Relaxed structures: CeScSi

Films of CeScSi were cut with (001) or (100) faces. Each has the bulk's composition, and bare surfaces. The in-plane lattice was held at the bulk's, and all atoms relaxed.

The (001) surface of CeScSi (I4/mmm), 7.8 Å film, spin-polarized, relaxed in PBEsol (VASP):
6
Lattice="4.1725 0 0 0 4.1725 0 0 0 18.5959" pbc="T T F"
Ce 2.086 2.086 6.564
Si 0 0 7.365
Sc 2.086 0 9.298
Sc 0 2.086 9.298
Si 0 0 11.231
Ce 2.086 2.086 12.032

The (001) surface of CeScSi (I4/mmm), 7.8 Å film, spin-polarized, relaxed in r2SCAN (VASP) (doubtful):
6
Lattice="4.2459 0 0 0 4.2459 0 0 0 18.5959" pbc="T T F"
Ce 2.123 2.123 6.52
Si 0 0 7.357
Sc 2.123 0 9.298
Sc 0 2.123 9.298
Si 0 0 11.239
Ce 2.123 2.123 12.076
